Trigonal SrPb2Sb2 from first principles

This crystal was built from SrSn2Sb2 (R-3m) by replacing Sn by Pb.

r2SCAN: meta-GGA DFT (VASP), gave the structure
PBEsol: plane-wave DFT (GPAW), relaxed for itself
MACE-MPA-0: machine-learned potential, relaxed for itself
LAK: meta-GGA DFT (VASP), relaxed for itself

Computing times, on virtual CPUs of a shared AMD EPYC server
Method | k-points | One run
r2SCAN (VASP) | 6×6×6 | not given
r2SCAN (GPAW) | 6×6×6 | 17 min on 8 CPUs
PBEsol (GPAW) | 6×6×6 | 3.5 min on 6 CPUs
LAK (VASP) | 6×6×6 | not given
mBEEF (VASP) | 6×6×6 | not given
HSE12s (VASP) | 4×4×4 | not given
MACE-MPA-0 | n/a | under 1 s on 1 CPU
One run is the wall time to compute the 5-atom cell from scratch, at fixed geometry with those k-points, plus any analysis of its bands, orbitals and charges, which differs between methods.

The crystal is trigonal (R-3m). Its primitive cell in JSON:
{"lattice_angstrom": [[-4.5951, 0.0, 0.0], [2.2975, -3.9794, 0.0], [2.2975, 1.3265, 9.7052]], "species": ["Sr", "Pb", "Pb", "Sb", "Sb"], "fractional": [[0.0, 0.0, 0.0], [0.4215, 0.2108, 0.6323], [0.5785, 0.7892, 0.3677], [0.8086, 0.4043, 0.213], [0.1914, 0.5957, 0.787]]}

Sr has 6 Sb at 3.36 Å.

Method | Formation energy (eV/atom) | Volume per atom (Å³) | Bulk modulus (GPa)
r2SCAN | −0.574 | 35.49 | n/a
PBEsol | −0.422 | 33.58 | n/a
MACE-MPA-0 | −0.412 | 36.88 | 17
LAK | −0.548 | 38.79 | n/a

It has no band gap in r2SCAN.

At 0 K, MACE-MPA-0 finds no imaginary vibration in a supercell of 20 atoms.